Relaxed structures: ScCoCuIn

One point defect at a time was put into ScCoCuIn: Co-on-Sc antisite; Cu vacancy; Co-on-In antisite. The perfect cell has 32 atoms. Its lattice was held, and the atoms relaxed.

ScCoCuIn (F-43m), spin-polarized, relaxed in r2SCAN:
{"group": "F-43m", "cell": {"a": 6.349}, "sites": [["Co", "4d", 0.25, 0.25, 0.75], ["Cu", "4c", 0.25, 0.25, 0.25], ["In", "4b", 0, 0, 0.5], ["Sc", "4a", 0, 0, 0]]}

A neutral Co-on-Sc antisite in ScCoCuIn (F-43m), 32-atom cell, spin-polarized, relaxed in r2SCAN:
{"group": "F-43m", "cell": {"a": 12.698}, "sites": [["Co", "4a", 0, 0, 0], ["Co", "16e", 0.1171, 0.1171, 0.1171], ["Co", "16e", 0.125, 0.125, 0.625], ["Cu", "16e", 0.1184, 0.1184, 0.8816], ["Cu", "16e", 0.1253, 0.1253, 0.3747], ["In", "4c", 0.25, 0.25, 0.25], ["In", "4d", 0.25, 0.25, 0.75], ["In", "24f", 0, 0, 0.2529], ["Sc", "4b", 0, 0, 0.5], ["Sc", "24g", 0.0004, 0.25, 0.75]]}

A neutral Co-on-Sc antisite in ScCoCuIn (F-43m), 32-atom cell, spin-polarized, relaxed in PBEsol (doubtful):
{"group": "F-43m", "cell": {"a": 12.458}, "sites": [["Co", "4a", 0, 0, 0], ["Co", "16e", 0.1129, 0.1129, 0.1129], ["Co", "16e", 0.1243, 0.1243, 0.6243], ["Cu", "16e", 0.1182, 0.1182, 0.8818], ["Cu", "16e", 0.1246, 0.1246, 0.3754], ["In", "4c", 0.25, 0.25, 0.25], ["In", "4d", 0.25, 0.25, 0.75], ["In", "24f", 0, 0, 0.2527], ["Sc", "4b", 0, 0, 0.5], ["Sc", "24g", 0.0005, 0.25, 0.75]]}

A neutral Cu vacancy in ScCoCuIn (F-43m), 32-atom cell, spin-polarized, relaxed in r2SCAN:
{"group": "F-43m", "cell": {"a": 12.698}, "sites": [["Co", "4c", 0.25, 0.25, 0.25], ["Co", "4d", 0.25, 0.25, 0.75], ["Co", "24f", 0, 0, 0.2527], ["Cu", "4b", 0, 0, 0.5], ["Cu", "24g", 0.0012, 0.25, 0.25], ["In", "16e", 0.1243, 0.1243, 0.8757], ["In", "16e", 0.1255, 0.1255, 0.3745], ["Sc", "16e", 0.1197, 0.1197, 0.1197], ["Sc", "16e", 0.1252, 0.1252, 0.6252]]}

A neutral Cu vacancy in ScCoCuIn (F-43m), 32-atom cell, spin-polarized, relaxed in PBEsol:
{"group": "F-43m", "cell": {"a": 12.458}, "sites": [["Co", "4c", 0.25, 0.25, 0.25], ["Co", "4d", 0.25, 0.25, 0.75], ["Co", "24f", 0, 0, 0.2537], ["Cu", "4b", 0, 0, 0.5], ["Cu", "24g", 0.0023, 0.25, 0.25], ["In", "16e", 0.1251, 0.1251, 0.8749], ["In", "16e", 0.1266, 0.1266, 0.3734], ["Sc", "16e", 0.1162, 0.1162, 0.1162], ["Sc", "16e", 0.1254, 0.1254, 0.6254]]}

A neutral Co-on-In antisite in ScCoCuIn (F-43m), 32-atom cell, spin-polarized, relaxed in r2SCAN:
{"group": "F-43m", "cell": {"a": 12.698}, "sites": [["Co", "4d", 0.25, 0.25, 0.75], ["Co", "16e", 0.1253, 0.1253, 0.1253], ["Co", "16e", 0.1322, 0.1322, 0.6322], ["Cu", "16e", 0.1256, 0.1256, 0.3744], ["Cu", "16e", 0.1293, 0.1293, 0.8707], ["In", "4c", 0.25, 0.25, 0.25], ["In", "24f", 0, 0, 0.2501], ["Sc", "4a", 0, 0, 0], ["Sc", "4b", 0, 0, 0.5], ["Sc", "24g", 0.0034, 0.25, 0.75]]}

A neutral Co-on-In antisite in ScCoCuIn (F-43m), 32-atom cell, spin-polarized, relaxed in PBEsol:
{"group": "F-43m", "cell": {"a": 12.458}, "sites": [["Co", "4d", 0.25, 0.25, 0.75], ["Co", "16e", 0.1246, 0.1246, 0.1246], ["Co", "16e", 0.14, 0.14, 0.64], ["Cu", "16e", 0.1258, 0.1258, 0.3742], ["Cu", "16e", 0.13, 0.13, 0.87], ["In", "4c", 0.25, 0.25, 0.25], ["In", "24f", 0, 0, 0.2512], ["Sc", "4a", 0, 0, 0], ["Sc", "4b", 0, 0, 0.5], ["Sc", "24g", 0.0003, 0.25, 0.25]]}
